Fe4PtNi (Cmmm)

The starting structure is that of Fe2Ni (P-3m1), with 1/2 of the Ni replaced by Pt in one ordered arrangement.

Method
VASP relaxed the cell in PBEsol, with PBE PAW potentials (Fe, Ni, Pt), a 450 eV cutoff, Gaussian smearing of 0.1 eV. That geometry also served for r2SCAN (GPAW) and MVS (VASP).

Computing times, on virtual CPUs of a shared Intel Xeon server
Method | k-points | One run
PBEsol (VASP) | 10×10×10 | not given
r2SCAN (GPAW) | 10×10×10 | 12 min on 8 CPUs
MVS (VASP) | 10×10×10 | not given
PBEsol+DMFT (w2dynamics) | 10×10×10 | not given
One run is the wall time to compute the 6-atom cell from scratch, at fixed geometry with those k-points, plus any analysis of its bands, orbitals and charges, which differs between methods. DMFT's k-points and times are for primitive cells, which can have fewer atoms, and one run covers its bands and all the iterations of its loop.

MVS is the meta-GGA “made very simple”, a forerunner of SCAN. The density of states is a broadened average over interpolated bands, and can be 20% or more from the value at the Fermi level itself. Bulk Fe4PtNi was computed with parallel spins. At its relaxed geometry under PBEsol, the lower of two antiparallel starts ends within 15 meV per magnetic atom, so the true order is left open. The k-mesh alone can make changes of about 3% in the density of states, so its trend here is hardly resolved.

Structure
The crystal is orthorhombic (Cmmm). Its primitive cell in fractional coordinates:
a, b, c = 3.553, 3.568, 5.89 Å; α, β, γ = 90°, 107.55°, 90°
Fe 0.333 0 0.666
Fe 0.1671 0.5 0.3343
Fe 0.8329 0.5 0.6657
Fe 0.667 0 0.334
Ni 0 0 0
Pt 0.5 0.5 0

Properties
Property | PBEsol | r2SCAN | MVS
Formation energy (eV/atom) | −0.044 | n/a | n/a
Spin moment per atom (μB) | 1.85 | 2.05 | 2.09
Volume per atom (Å³) | 11.86 | n/a | n/a
Density of states at E_F (states/eV per atom) | 0.95 | 0.75 | 0.85
Highest phonon at Γ (cm⁻¹) | 297 | n/a | n/a

It has no band gap in PBEsol, and the states at the Fermi level are mainly Fe d. The machine-learned potential SevenNet-l3i5 has no result, as it relaxes the parent to another structure. The force field EAM has no result, as it relaxes the parent to another structure. Dynamical mean-field theory (PBEsol+DMFT in w2dynamics; U = 6.6 eV and J = 0.82 eV on Fe d; U = 8.5 eV and J = 0.93 eV on Ni d) describes the paramagnet at 600 K. Such results depend on U and J. The paramagnet is a metal whose quasiparticles are damped, so its mass enhancement is rough. It has a mass enhancement of 4.2 and unscreened d moments of up to 1.9 μB.

Stability
At 0 K, PBEsol finds no imaginary vibration at the zone centre.